Cubic Te3MoO12 from first principles

This crystal was modelled from W3MoO12 (I4mm; itself made from WO3 by substitution) by replacing W by Te.

We optimised the atoms and lattice with plane-wave PBEsol in VASP, keeping the symmetry. We then ran the hybrid HSE06@PBE (GPAW) on the result. For comparison we relaxed it with the machine-learned potential PET-OMat-S.

Computing times, on virtual CPUs of a shared server
Method | k-points | One run
PBEsol (VASP) | 6×6×6 | not given
SCAN (VASP) | 6×6×6 | not given
HSE06@PBE (GPAW) | 3×3×3 | 2.9 min on 6 CPUs
PET-OMat-S | n/a | under 1 s on 1 CPU
One run is the wall time to compute the 16-atom cell from scratch, at fixed geometry with those k-points, plus any analysis of its bands, orbitals and charges, which differs between methods.

A machine-learned potential finds that this structure, once disturbed, distorts and gains at least 87 meV per atom. Spin-orbit coupling is left out of the properties listed below, though the crystal holds Te.

The crystal is cubic (Im-3m). Its primitive cell in fractional coordinates:
a, b, c = 6.548, 6.548, 6.548 Å; α, β, γ = 109.47°, 109.47°, 109.47°
O 0.5 0 0.5
O 0.0009 0.0009 0
O 0.4992 0.25 0.2492
O 0.25 0.4992 0.2492
O 0.5 0.75 0.75
O 0.75 0.5 0.75
O 0 0.5 0.5
O 0.4992 0.4992 0
O 0 0.75 0.25
O 0.75 0 0.25
O 0.0009 0.25 0.7508
O 0.25 0.0009 0.7508
Mo 0.25 0.25 0
Te 0.25 0.75 0.5
Te 0.75 0.25 0.5
Te 0.75 0.75 0

Band gap (eV): PBEsol gives 0.37, HSE06@PBE gives 2.01
Formation energy (eV/atom): PBEsol gives −1.082
Volume per atom (Å³): PBEsol gives 13.51, PET-OMat-S gives 13.90
Harmonic-mean electron mass (m_e): PBEsol gives 0.312

In PBEsol the gap is nearly direct; the valence edge is mainly O p; the conduction edge is mainly Te s and O p. In Quantum ESPRESSO, PBEsol gives a band gap of 0.14 eV and a formation energy of −0.934 eV/atom.

At 0 K, PET-OMat-S finds it unstable, with imaginary vibration at the zone centre (down to 171i cm⁻¹).